AgMnSe2 (R3m)

The starting structure is a calculated one from the Alexandria database (agm002162596).

PBEsol: plane-wave DFT (VASP), gave the structure
r2SCAN+SOC: meta-GGA DFT (VASP), at the PBEsol geometry
SevenNet-l3i5: machine-learned potential, relaxed for itself

Computing times, on virtual CPUs of a shared AMD EPYC server
Method | k-points | One run
PBEsol (VASP) | 11×11×11 | not given
r2SCAN+SOC (VASP) | 11×11×11 | not given
OFR2 (VASP) | 11×11×11 | not given
SCAN (GPAW) | 11×11×11 | 10 min on 8 CPUs
HSE06 (VASP) | 6×6×6 | not given
RPA@PBEsol (VASP) | n/a | not given
SevenNet-l3i5 | n/a | under 1 s on 1 CPU
PBEsol+DMFT (w2dynamics) | 10×10×10 | not given
One run is the wall time to compute the 4-atom cell from scratch, at fixed geometry with those k-points, plus any analysis of its bands, orbitals and charges, which differs between methods. The RPA's time for a cell covers about twenty starts of its program, on the primitive cell and several k-meshes, which count as one run. DMFT's k-points and times are for primitive cells, which can have fewer atoms, and one run covers its bands and all the iterations of its loop.

The formation energy's elemental references include antiferromagnetic fcc Mn. The anisotropy is the energy with the spins across an axis, as a mean over such directions, less that with them along it. Here that axis is the crystal's main axis of symmetry. It is the spin-orbit part alone, with no dipolar or shape energy, for a perfectly ordered crystal at 0 K, from the magnetic force theorem on a finer k-mesh than the one listed (in the first method, 20×20×20). In tests on 17 metals, PBEsol gave the measured sign for 16, but came within a factor of two for only 10. A semiconductor whose gap it closes can get the wrong sign, as MnTe did. The spins were started parallel, and another order may lie lower.

Formation energy (eV/atom): PBEsol gives −0.229, SevenNet-l3i5 gives −0.273
Spin moment per atom (μB): PBEsol gives 0.95, r2SCAN+SOC gives 1.00
Volume per atom (Å³): PBEsol gives 20.37, SevenNet-l3i5 gives 22.60
Magnetocrystalline anisotropy (positive for an easy axis), in meV/atom: PBEsol gives 0.049

It has no band gap in PBEsol, and the states at the Fermi level are mainly Mn d. LDA in the program GPAW disagrees on the spin moment per atom, giving 0.55 μB. Dynamical mean-field theory (PBEsol+DMFT in w2dynamics; U = 6 eV and J = 0.76 eV on Mn d; a static U of 3 eV on Se p) describes the paramagnet at 600 K. Such results depend on U and J, and some true Mott insulators stay metals. The paramagnet is a bad metal, in which d electrons of Mn scatter too strongly to form quasiparticles, so it has no mass enhancement. It has unscreened d moments of up to 3.8 μB.

At 0 K, SevenNet-l3i5 finds no imaginary vibration in a supercell of 16 atoms. The RPA's numerical error is about 5 meV per atom in a crystal with a clear gap and 15 in one without (40 in a magnetic metal), or at times three times that, so it doesn't resolve smaller differences. Its formation energies count from magnetic elements whose own energies can be 0.1 to 0.2 eV per atom off. In RPA@PBEsol (VASP), at the PBEsol geometry and so with some strain energy, this crystal's formation energy from the elements is −0.386 eV/atom.

The crystal is trigonal (R3m). Its primitive cell in POSCAR format:
AgMnSe2
1.0
1.8385 3.1843 0
-1.8385 3.1843 0
0 -2.1229 6.9592
Mn Se Ag
1 2 1
Direct
0.8508 0.8508 0.5524
0.5861 0.5861 0.7583
0.12 0.12 0.36
0.0003 0.0003 0.001